Hf3Ti2Ge3 (P63/mcm)

The starting structure is that of Zr3Ti2Si3 (P6_3/mcm), with Zr replaced by Hf and Si replaced by Ge.

Structure relaxed by PBEsol in the program Quantum ESPRESSO. Relaxed separately: the machine-learned potential PET-OMat-S.

Computing times, on virtual CPUs of a shared server
Method | k-points | One run
PBEsol (Quantum ESPRESSO) | 5×5×6 | 3.1 min on 8 CPUs
revTPSS (VASP) | 5×5×6 | not given
PET-OMat-S | n/a | under 1 s on 1 CPU
One run is the wall time to compute the 16-atom cell from scratch, at fixed geometry with those k-points, plus any analysis of its bands, orbitals and charges, which differs between methods.

The density of states is a broadened average over interpolated bands, and can be 20% or more from the value at the Fermi level itself.

Formation energy (eV/atom): PBEsol gives −0.829, PET-OMat-S gives −0.736
Volume per atom (Å³): PBEsol gives 17.19, PET-OMat-S gives 17.76
Bulk modulus (GPa): PET-OMat-S gives 131
Density of states within 0.4 eV of E_F (states/eV per atom): PBEsol gives 0.55

It has no band gap in PBEsol, and the states at the Fermi level are mainly Ti d and Hf d.

At 0 K, PET-OMat-S finds no imaginary vibration in a supercell of 32 atoms.

The crystal is hexagonal (P63/mcm). Its primitive cell in extended XYZ format, in Å:
16
Lattice="7.7527 0 0 -3.8764 6.714 0 0 0 5.2835" pbc="T T T"
Ti 0 4.476 2.642
Ti 3.876 2.238 2.642
Ti 3.876 2.238 0
Ti 0 4.476 0
Ge 3.079 0 1.321
Ge -1.54 2.667 1.321
Ge 2.337 4.047 1.321
Ge 4.674 0 3.963
Ge -2.337 4.047 3.963
Ge 1.54 2.667 3.963
Hf 5.82 0 1.321
Hf -2.91 5.04 1.321
Hf 0.967 1.674 1.321
Hf 1.933 0 3.963
Hf -0.967 1.674 3.963
Hf 2.91 5.04 3.963